Trigonal Mg2Cd4SeTe5 from first principles

The starting structure is that of CdTe (F-43m), with 1/6 of the Te replaced by Se and 1/3 of the Cd replaced by Mg in one ordered arrangement.

How was it computed?
VASP relaxed the cell in PBE, with PBE PAW potentials (Mg, Se, Cd, Te), a 500 eV cutoff, Gaussian smearing of 0.02 eV. That geometry also served for the hybrid PBE0 (VASP). A copy was also relaxed with the machine-learned potential MACE-MPA-0.

Computing times, on virtual CPUs of a shared server
Method | k-points | One run
PBE (VASP) | 7×7×1 | 4 min on 2 CPUs
mBJ (VASP) | 7×7×1 | 8.7 min on 4 CPUs
PBE0 (VASP) | 4×4×1 | 5 min on 12 CPUs
MACE-MPA-0 | n/a | under 1 s on 1 CPU
One run is the wall time to compute the 12-atom cell from scratch, at fixed geometry with those k-points, plus any analysis of its bands, orbitals and charges, which differs between methods.

Spin-orbit coupling is left out of the properties listed below, though the crystal holds Te.

Where are the atoms?
data_Mg2Cd4SeTe5
_symmetry_space_group_name_H-M 'P3m1'
_symmetry_Int_Tables_number 156
_cell_length_a 4.612
_cell_length_b 4.612
_cell_length_c 22.494
_cell_angle_alpha 90
_cell_angle_beta 90
_cell_angle_gamma 120
loop_
_atom_site_label
_atom_site_fract_x
_atom_site_fract_y
_atom_site_fract_z
Mg1 0.6667 0.3333 0.8262
Mg2 0.3333 0.6667 0.1648
Se1 0.6667 0.3333 0.7109
Cd1 0 0 0.9942
Cd2 0.3333 0.6667 0.6769
Cd3 0 0 0.5049
Cd4 0.6667 0.3333 0.3327
Te1 0 0 0.8671
Te2 0.3333 0.6667 0.5495
Te3 0 0 0.3778
Te4 0.6667 0.3333 0.2055
Te5 0.3333 0.6667 0.0396

What does the calculation predict?
Property | PBE | PBE0 | MACE-MPA-0
Band gap (eV) | 0.62 | 2.05 | n/a
Formation energy (eV/atom) | −0.625 | n/a | −0.653
Volume per atom (Å³) | 34.52 | n/a | 34.91
Bulk modulus (GPa) | n/a | n/a | 34

In PBE the gap is direct; the valence edge is mainly Te p; the conduction edge is mainly Cd s and Te s. Local-orbital PBE in the program CP2K has no result, as it failed a test of convergence.

What is known of its stability?
At 0 K, MACE-MPA-0 finds no imaginary vibration in a supercell of 48 atoms.